Relaxed structures: W2Mo2Se7Te

One point defect at a time was put into W2Mo2Se7Te: Mo-on-Se antisite (site 2 of 7); Se vacancy (site 6 of 7); Mo vacancy (next to 5 Se and 1 Te). The perfect cell has 24 atoms. Its lattice was held, and the atoms relaxed.

W2Mo2Se7Te (Pm), relaxed in rev-vdW-DF2 (VASP):
{"group": "Pm", "cell": {"a": 6.89, "b": 3.334, "c": 11.546, "beta": 106.03}, "sites": [["Mo", "1a", 0.9985, 0, 0.9122], ["Mo", "1b", 0.9971, 0.5, 0.1687], ["Se", "1a", 0.2487, 0, 0.6253], ["Se", "1a", 0.7404, 0, 0.5411], ["Se", "1a", 0.7515, 0, 0.0405], ["Se", "1b", 0.2493, 0.5, 0.3782], ["Se", "1b", 0.2506, 0.5, 0.8706], ["Se", "1b", 0.743, 0.5, 0.7904], ["Se", "1b", 0.7444, 0.5, 0.2933], ["Te", "1a", 0.2825, 0, 0.129], ["W", "1a", 0.9958, 0, 0.4179], ["W", "1b", 0.9941, 0.5, 0.6654]]}

A neutral Mo-on-Se antisite (site 2 of 7) in W2Mo2Se7Te (Pm), 24-atom cell, spin-polarized, relaxed in rev-vdW-DF2 (VASP):
24
Lattice="0 -6.6686 0 6.8896 0 -0.0615 -3.0893 3.3343 11.1249" pbc="T T T"
Se 5.074 -4.977 0.401
Se 5.074 -1.692 0.401
Te 1.582 -4.965 1.343
Te 1.582 -1.703 1.343
Mo 6.362 0 1.787
Mo -0.516 -3.334 1.909
Se 4.243 -3.334 3.237
Se 4.251 0 3.211
Se 0.558 -3.334 4.239
Se 0.567 0 4.175
W 5.579 -5.012 4.608
W 5.579 -1.657 4.608
Se 3.411 -1.663 5.96
Se 3.411 1.663 5.96
Se -0.26 -1.635 7.022
Se -0.26 1.635 7.022
W 4.767 -3.334 7.323
W 4.706 0 7.425
Se 2.653 -3.334 8.725
Se 2.544 0 8.76
Se -0.974 -3.334 9.628
Mo -0.772 0 9.723
Mo 4.046 -1.605 10.022
Mo 4.046 1.605 10.022

A neutral Se vacancy (site 6 of 7) in W2Mo2Se7Te (Pm), 24-atom cell, relaxed in rev-vdW-DF2 (VASP):
23
Lattice="0 -6.6686 0 6.8896 0 -0.0615 -3.0893 3.3343 11.1249" pbc="T T T"
Se 5.048 -5.028 0.415
Se 5.048 -1.641 0.415
Te 1.489 -5.025 1.513
Te 1.489 -1.644 1.513
Mo 6.303 -3.334 1.841
Mo 6.267 0 1.929
Se 4.108 0 3.209
Se 4.194 -3.334 3.267
Se 0.506 -3.334 4.188
W 5.549 -5.084 4.522
W 5.549 -1.584 4.522
Se 3.462 -1.67 5.955
Se 3.462 1.67 5.955
Se -0.178 -1.625 6.846
Se -0.178 1.625 6.846
W 4.829 0 7.319
W -2.045 -3.334 7.377
Se 2.726 -3.334 8.736
Se 2.719 0 8.751
Se -0.928 -3.334 9.66
Se -0.941 0 9.679
Mo -2.804 -1.675 10.162
Mo -2.804 1.675 10.162

A neutral Mo vacancy (next to 5 Se and 1 Te) in W2Mo2Se7Te (Pm), 24-atom cell, relaxed in rev-vdW-DF2 (VASP):
23
Lattice="0 -6.6686 0 6.8896 0 -0.0615 -3.0893 3.3343 11.1249" pbc="T T T"
Se 4.974 -5.001 0.414
Se 5.059 -1.667 0.443
Te 1.417 -1.667 1.104
Te 1.469 -5.001 1.406
Mo 6.269 -3.349 1.847
Mo 6.269 0.015 1.847
Se 4.173 -3.342 3.269
Se 4.173 0.007 3.269
Se 0.549 -3.327 4.176
Se 0.549 -0.007 4.176
W 5.575 -5.001 4.616
W 5.569 -1.667 4.591
Se 3.427 -1.667 5.996
Se 3.479 1.667 6.052
Se -0.125 -1.667 6.897
Se -0.177 1.667 6.96
W -2.024 -3.279 7.397
W -2.024 -0.055 7.397
Se 2.794 -3.428 8.807
Se 2.794 0.094 8.807
Se -0.922 -3.224 9.648
Se -0.922 -0.111 9.648
Mo 3.962 -1.667 10.063
